Relaxed structures: SrO2

In SrO2, every Sr atom was replaced by Ca or Ba. Each began in the structure of SrO2, and the atoms and the lattice relaxed within its symmetry.

SrO2 (I4/mmm), unstable to distortion according to a learned potential, relaxed in PBE+D3(BJ) (Quantum ESPRESSO):
{"group": "I4/mmm", "cell": {"a": 3.539, "c": 6.72}, "sites": [["O", "4e", 0, 0, 0.388], ["Sr", "2a", 0, 0, 0]]}

SrO2 (I4/mmm), unstable to distortion according to a learned potential, relaxed in r2SCAN+rVV10 (our DFT code):
{"group": "I4/mmm", "cell": {"a": 3.524, "c": 6.625}, "sites": [["O", "4e", 0, 0, 0.3878], ["Sr", "2a", 0, 0, 0]]}

CaO2 (I4/mmm), unstable to distortion according to a learned potential, relaxed in PBE (GPAW):
{"group": "I4/mmm", "cell": {"a": 3.286, "c": 7.111}, "sites": [["Ca", "2a", 0, 0, 0], ["O", "4e", 0, 0, 0.3935]]}

CaO2 (I4/mmm), unstable to distortion according to a learned potential, relaxed in PBE+D3(BJ) (Quantum ESPRESSO):
{"group": "I4/mmm", "cell": {"a": 3.268, "c": 6.827}, "sites": [["Ca", "2a", 0, 0, 0], ["O", "4e", 0, 0, 0.3891]]}

CaO2 (I4/mmm), unstable to distortion according to a learned potential, relaxed in r2SCAN+rVV10 (our DFT code):
{"group": "I4/mmm", "cell": {"a": 3.261, "c": 6.643}, "sites": [["Ca", "2a", 0, 0, 0], ["O", "4e", 0, 0, 0.3876]]}

BaO2 (I4/mmm), held on the lattice of SrO2, relaxed in PBE (GPAW):
{"group": "I4/mmm", "cell": {"a": 3.569, "c": 6.821}, "sites": [["Ba", "2a", 0, 0, 0], ["O", "4e", 0, 0, 0.3909]]}

BaO2 (I4/mmm), held on the lattice of SrO2, relaxed in PBE+D3(BJ) (Quantum ESPRESSO):
{"group": "I4/mmm", "cell": {"a": 3.539, "c": 6.72}, "sites": [["Ba", "2a", 0, 0, 0], ["O", "4e", 0, 0, 0.3891]]}

BaO2 (I4/mmm), held on the lattice of SrO2, relaxed in r2SCAN+rVV10 (our DFT code):
{"group": "I4/mmm", "cell": {"a": 3.524, "c": 6.624}, "sites": [["Ba", "2a", 0, 0, 0], ["O", "4e", 0, 0, 0.3891]]}
